Computed properties of BaTiP2 (R-3m)

BaTiP2 was derived from BaHfAs2 (R-3m) by replacing As by P, then replacing Hf by Ti.

The geometry is from r2SCAN (our DFT code, 500 eV cutoff) under symmetry constraints. Single-point runs followed with the hybrid HSE06 (our DFT code) and RPA@r2SCAN (VASP). Values from PBEsol (our DFT code) follow a separate relaxation.

Computing times, on virtual CPUs of a shared AMD EPYC server
Method | k-points | One run
r2SCAN (our DFT code) | 10×10×5 | 44 s on 1 CPU
r2SCAN (VASP) | 10×10×5 | not given
PBEsol (our DFT code) | 10×10×5 | 29 s on 1 CPU
r2SCAN+SOC (our DFT code) | 10×10×5 | 78 s on 1 CPU
SCAN+rVV10 (VASP) | 10×10×5 | not given
HSE06 (our DFT code) | 8×8×4 | 56 s on 2 CPUs
RPA@r2SCAN (VASP) | n/a | not given
PBEsol+DMFT (w2dynamics) | 10×10×10 | not given
One run is the wall time to compute the 4-atom cell from scratch, at fixed geometry with those k-points, plus any analysis of its bands, orbitals and charges, which differs between methods. The RPA's time for a cell covers about twenty starts of its program, on the primitive cell and several k-meshes, which count as one run. DMFT's k-points and times are for primitive cells, which can have fewer atoms, and one run covers its bands and all the iterations of its loop.

The formation energy's elemental references include orthorhombic P. The RPA's numerical error is about 5 meV per atom in a crystal with a clear gap and 15 in one without, or at times three times that, so it doesn't resolve smaller differences. The Fermi velocity is from interpolated bands, which at times puts it 10 to 20% too low. HSE06 tends to make a metal's bands too wide and its moments too large, so a GGA is often nearer to measurement. The density of states is a broadened average over interpolated bands, and can be 20% or more from the value at the Fermi level itself.

data_BaTiP2
_symmetry_space_group_name_H-M 'R-3m'
_symmetry_Int_Tables_number 166
_cell_length_a 3.857
_cell_length_b 3.857
_cell_length_c 21.222
_cell_angle_alpha 90
_cell_angle_beta 90
_cell_angle_gamma 120
loop_
_atom_site_label
_atom_site_fract_x
_atom_site_fract_y
_atom_site_fract_z
P1 0 0 0.228
Ba1 0 0 0
Ti1 0 0 0.5

Property | Method and value
Formation energy (eV/atom) | r2SCAN gives −1.100, PBEsol gives −0.980, RPA@r2SCAN gives −1.019
Volume per atom (Å³) | r2SCAN gives 22.79, PBEsol gives 21.72
Bulk modulus (GPa) | PBEsol gives 76
Density of states at E_F (states/eV per atom) | r2SCAN gives 0.22, HSE06 gives 0.14, PBEsol gives 0.29
Shear modulus (GPa) | PBEsol gives 40
Debye temperature from elasticity (K) | PBEsol gives 345
Highest phonon at Γ (cm⁻¹) | PBEsol gives 305
Mean Fermi velocity (10⁵ m/s) | r2SCAN gives 4.9, PBEsol gives 5.0

It has no band gap in r2SCAN, and the states at the Fermi level are mainly P p and Ti d. It has none in HSE06 either. Dynamical mean-field theory (PBEsol+DMFT in w2dynamics; U = 3.7 eV and J = 0.57 eV on Ti d; a static U of 2 eV on P p) describes the paramagnet at 600 K. Such results depend on U and J, and some true Mott insulators stay metals. The paramagnet is a Fermi liquid. It has a mass enhancement of 1.1 and no large unscreened d moment.

At 0 K, PBEsol finds no imaginary vibration at the zone centre.